Relaxed structures: PtAl2

In PtAl2, one Al atom in 16 was replaced by Li, Mn or Bi. All runs used one cell of 24 atoms, in which the atoms and the lattice relaxed.

Li substituting for Al in PtAl2 (Fm-3m), 1 in 16, relaxed in r2SCAN (our DFT code):
{"group": "F-43m", "cell": {"a": 11.808}, "sites": [["Al", "4b", 0, 0, 0.5], ["Al", "4c", 0.25, 0.25, 0.25], ["Al", "4d", 0.25, 0.25, 0.75], ["Al", "24f", 0, 0, 0.2488], ["Al", "24g", 0.0025, 0.25, 0.75], ["Li", "4a", 0, 0, 0], ["Pt", "16e", 0.1249, 0.1249, 0.6249], ["Pt", "16e", 0.1284, 0.1284, 0.1284]]}

Li substituting for Al in PtAl2 (Fm-3m), 1 in 16, relaxed in PBEsol (our DFT code):
{"group": "F-43m", "cell": {"a": 11.79}, "sites": [["Al", "4b", 0, 0, 0.5], ["Al", "4c", 0.25, 0.25, 0.25], ["Al", "4d", 0.25, 0.25, 0.75], ["Al", "24f", 0, 0, 0.2482], ["Al", "24g", 0.0022, 0.25, 0.75], ["Li", "4a", 0, 0, 0], ["Pt", "16e", 0.1249, 0.1249, 0.6249], ["Pt", "16e", 0.1282, 0.1282, 0.1282]]}

Mn substituting for Al in PtAl2 (Fm-3m), 1 in 16, spin-polarized, relaxed in r2SCAN (our DFT code):
{"group": "F-43m", "cell": {"a": 11.824}, "sites": [["Al", "4b", 0, 0, 0.5], ["Al", "4c", 0.25, 0.25, 0.25], ["Al", "4d", 0.25, 0.25, 0.75], ["Al", "24f", 0, 0, 0.2512], ["Al", "24g", 0.0012, 0.25, 0.75], ["Mn", "4a", 0, 0, 0], ["Pt", "16e", 0.1251, 0.1251, 0.6251], ["Pt", "16e", 0.1268, 0.1268, 0.1268]]}

Mn substituting for Al in PtAl2 (Fm-3m), 1 in 16, spin-polarized, relaxed in PBEsol (our DFT code):
{"group": "F-43m", "cell": {"a": 11.791}, "sites": [["Al", "4b", 0, 0, 0.5], ["Al", "4c", 0.25, 0.25, 0.25], ["Al", "4d", 0.25, 0.25, 0.75], ["Al", "24f", 0, 0, 0.2502], ["Al", "24g", 0.0004, 0.25, 0.75], ["Mn", "4a", 0, 0, 0], ["Pt", "16e", 0.1251, 0.1251, 0.6251], ["Pt", "16e", 0.1257, 0.1257, 0.1257]]}

Bi substituting for Al in PtAl2 (Fm-3m), 1 in 16, relaxed in r2SCAN (our DFT code):
{"group": "F-43m", "cell": {"a": 11.931}, "sites": [["Al", "4b", 0, 0, 0.5], ["Al", "4c", 0.25, 0.25, 0.25], ["Al", "4d", 0.25, 0.25, 0.75], ["Al", "24f", 0, 0, 0.2577], ["Al", "24g", 0.0004, 0.25, 0.75], ["Bi", "4a", 0, 0, 0], ["Pt", "16e", 0.1255, 0.1255, 0.6255], ["Pt", "16e", 0.1303, 0.1303, 0.1303]]}

Bi substituting for Al in PtAl2 (Fm-3m), 1 in 16, relaxed in PBEsol (our DFT code):
{"group": "F-43m", "cell": {"a": 11.914}, "sites": [["Al", "4b", 0, 0, 0.5], ["Al", "4c", 0.25, 0.25, 0.25], ["Al", "4d", 0.25, 0.25, 0.75], ["Al", "24f", 0, 0, 0.2573], ["Al", "24g", 0.0006, 0.25, 0.75], ["Bi", "4a", 0, 0, 0], ["Pt", "16e", 0.1256, 0.1256, 0.6256], ["Pt", "16e", 0.1303, 0.1303, 0.1303]]}

Bi substituting for Al in PtAl2 (Fm-3m), 1 in 16, relaxed in vdW-DF3-opt2 (Quantum ESPRESSO):
{"group": "F-43m", "cell": {"a": 11.96}, "sites": [["Al", "4b", 0, 0, 0.5], ["Al", "4c", 0.25, 0.25, 0.25], ["Al", "4d", 0.25, 0.25, 0.75], ["Al", "24f", 0, 0, 0.2574], ["Al", "24g", 0.0007, 0.25, 0.75], ["Bi", "4a", 0, 0, 0], ["Pt", "16e", 0.1256, 0.1256, 0.6256], ["Pt", "16e", 0.1307, 0.1307, 0.1307]]}
